Relaxed structures: TiV2WN2

Films of TiV2WN2 with (010) faces were cut to different thicknesses. Each has the bulk's composition, and bare surfaces. Indices refer to the conventional cell of the ordered crystal (Imm2). The in-plane lattice was held at the bulk's, and all atoms relaxed.

The (010) surface of TiV2WN2 (Imm2), 4.2 Å film, relaxed in r2SCAN:
12
Lattice="3.9362 0 0 0 8.2637 0 0 0 15.0906" pbc="T T F"
N 1.968 4.148 6.212
N 0 6.205 6.172
V 1.968 6.116 6.491
V 0 4.305 6.619
Ti 1.968 2.138 6.662
W 0 8.077 6.805
W 1.968 3.945 8.286
Ti 0 6.27 8.428
V 1.968 0.173 8.472
V 0 1.984 8.599
N 0 0.016 8.879
N 1.968 2.073 8.919

The (010) surface of TiV2WN2 (Imm2), 4.2 Å film, relaxed in PBEsol:
12
Lattice="3.9357 0 0 0 8.2019 0 0 0 15.0906" pbc="T T F"
N 1.968 4.111 6.227
N 0 6.165 6.179
V 1.968 6.066 6.491
V 0 4.273 6.602
Ti 1.968 2.107 6.68
W 0 8.035 6.803
W 1.968 3.934 8.288
Ti 0 6.208 8.411
V 1.968 0.172 8.489
V 0 1.965 8.6
N 0 0.01 8.863
N 1.968 2.064 8.912

The (010) surface of TiV2WN2 (Imm2), 6.3 Å film, relaxed in r2SCAN:
18
Lattice="3.9362 0 0 0 8.2637 0 0 0 17.1813" pbc="T T F"
N 0 6.181 6.273
N 1.968 4.091 6.393
Ti 1.968 2.079 6.54
V 1.968 6.072 6.569
V 0 4.285 6.711
W 0 8.118 6.657
N 0 0.104 8.591
V 1.968 0.102 8.591
V 0 2.114 8.591
N 1.968 2.087 8.591
W 1.968 4.164 8.591
Ti 0 6.216 8.591
V 0 4.285 10.47
W 0 8.118 10.524
Ti 1.968 2.079 10.641
V 1.968 6.072 10.612
N 1.968 4.091 10.788
N 0 6.181 10.909

The (010) surface of TiV2WN2 (Imm2), 6.3 Å film, relaxed in PBEsol:
18
Lattice="3.9357 0 0 0 8.2019 0 0 0 17.1813" pbc="T T F"
N 0 6.14 6.301
N 1.968 4.063 6.411
Ti 1.968 2.058 6.561
V 1.968 6.025 6.59
V 0 4.251 6.698
W 0 8.075 6.661
N 0 0.089 8.591
V 1.968 0.104 8.591
V 0 2.088 8.591
N 1.968 2.069 8.591
W 1.968 4.12 8.591
Ti 0 6.173 8.591
V 0 4.251 10.484
W 0 8.075 10.521
Ti 1.968 2.058 10.62
V 1.968 6.025 10.592
N 1.968 4.063 10.771
N 0 6.14 10.88

The (010) surface of TiV2WN2 (Imm2), 8.4 Å film, relaxed in r2SCAN:
24
Lattice="3.9362 0 0 0 8.2637 0 0 0 19.2719" pbc="T T F"
N 0 6.19 6.253
N 1.968 4.071 6.36
Ti 1.968 2.053 6.521
V 1.968 6.058 6.548
V 0 4.281 6.675
W 0 8.123 6.659
V 1.968 0.135 8.482
W 1.968 4.189 8.536
N 1.968 2.126 8.572
Ti 0 6.213 8.592
N 0 0.024 8.653
V 0 1.987 8.66
N 1.968 4.156 10.619
V 1.968 6.118 10.612
W 0 0.057 10.736
Ti 1.968 2.081 10.68
N 0 6.257 10.7
V 0 4.267 10.789
V 1.968 0.149 12.597
W 1.968 3.991 12.613
V 0 1.926 12.724
Ti 0 6.185 12.751
N 0 8.203 12.912
N 1.968 2.058 13.019

The (010) surface of TiV2WN2 (Imm2), 8.4 Å film, relaxed in PBEsol:
24
Lattice="3.9357 0 0 0 8.2019 0 0 0 19.2719" pbc="T T F"
N 0 6.147 6.302
N 1.968 4.047 6.395
Ti 1.968 2.031 6.55
V 1.968 6.019 6.592
V 0 4.246 6.676
W 0 8.086 6.673
N 0 0.029 8.642
V 1.968 0.13 8.572
V 0 1.998 8.641
N 1.968 2.085 8.583
W 1.968 4.123 8.564
Ti 0 6.17 8.6
N 1.968 4.13 10.63
V 1.968 6.099 10.631
W 0 0.023 10.708
Ti 1.968 2.069 10.672
V 0 4.231 10.7
N 0 6.186 10.689
V 1.968 0.145 12.596
W 1.968 3.985 12.599
V 0 1.918 12.68
Ti 0 6.132 12.722
N 0 8.148 12.877
N 1.968 2.046 12.97
